Crystal record: Ru2Ir9Co (P4/mmm)

The starting structure is a calculated one from the Alexandria database (agm005846544).

We optimised the atoms and lattice with plane-wave PBEsol in VASP, keeping the symmetry. We then ran r2SCAN (Quantum ESPRESSO) and MS1 (VASP) on the result. For comparison we relaxed it with the machine-learned potential PET-OMat-S.

Computing times, on virtual CPUs of a shared Intel Xeon server
Method | k-points | One run
PBEsol (VASP) | 8×8×3 | not given
r2SCAN (Quantum ESPRESSO) | 8×8×3 | 47 min on 16 CPUs
MS1 (VASP) | 8×8×3 | not given
PET-OMat-S | n/a | under 1 s on 1 CPU
PBEsol+DMFT (w2dynamics) | 10×10×4 | not given
One run is the wall time to compute the 12-atom cell from scratch, at fixed geometry with those k-points, plus any analysis of its bands, orbitals and charges, which differs between methods. DMFT's k-points and times are for primitive cells, which can have fewer atoms, and one run covers its bands and all the iterations of its loop.

MS1 is a meta-GGA “made simple”, with one fitted parameter. The density of states is a broadened average over interpolated bands, and can be 20% or more from the value at the Fermi level itself. The spins were started parallel, and another order may lie lower.

data_Ru2Ir9Co
_symmetry_space_group_name_H-M 'P4/mmm'
_symmetry_Int_Tables_number 123
_cell_length_a 3.795
_cell_length_b 3.795
_cell_length_c 11.377
_cell_angle_alpha 90
_cell_angle_beta 90
_cell_angle_gamma 90
loop_
_atom_site_label
_atom_site_fract_x
_atom_site_fract_y
_atom_site_fract_z
Co1 0 0 0
Ru1 0 0 0.3286
Ir1 0.5 0.5 0
Ir2 0 0.5 0.5
Ir3 0.5 0.5 0.3332
Ir4 0 0.5 0.1646

At 0 K, PET-OMat-S finds no imaginary vibration in a supercell of 48 atoms.

Property | Method and value
Formation energy (eV/atom) | PBEsol gives −0.018, PET-OMat-S gives −0.020
Spin moment per atom (μB) | PBEsol gives 0.05, r2SCAN gives 0.19, MS1 gives 0.14
Volume per atom (Å³) | PBEsol gives 13.65, PET-OMat-S gives 14.10
Bulk modulus (GPa) | PET-OMat-S gives 306
Density of states within 0.4 eV of E_F (states/eV per atom) | PBEsol gives 0.99, r2SCAN gives 0.88, MS1 gives 0.88

It has no band gap in PBEsol, and the states at the Fermi level are mainly Ir d. With 10×10×4 k-points in place of 8×8×3, PBEsol converged to another spin state. Dynamical mean-field theory (PBEsol+DMFT in w2dynamics; U = 7.3 eV and J = 0.88 eV on Co d; U = 4.7 eV and J = 0.62 eV on Ru d) describes the paramagnet at 600 K. Such results depend on U and J. The paramagnet is a Fermi liquid. It has a mass enhancement of 1.1 and no large unscreened d moment.